Relaxed structures: InN

Films of InN with (110) faces were cut to different thicknesses. Each has the bulk's composition, and bare surfaces. The in-plane lattice was held at the bulk's, and all atoms relaxed.

The (110) surface of InN (F-43m), 14.3 Å film, relaxed in PBE (VASP):
16
Lattice="5.0518 0 0 0 3.5722 0 0 0 25.5027" pbc="T T F"
N 3.772 0 6.446
In 2.728 1.786 6.7
In 5.035 0 8.24
N 1.222 1.786 8.273
N 3.762 0 10.061
In 2.498 1.786 10.088
In 5.015 0 11.85
N 1.227 1.786 11.86
N 3.753 0 13.642
In 2.489 1.786 13.652
In 5.024 0 15.414
N 1.236 1.786 15.442
N 3.748 0 17.23
In 2.509 1.786 17.263
In 0.202 0 18.803
N 1.246 1.786 19.057
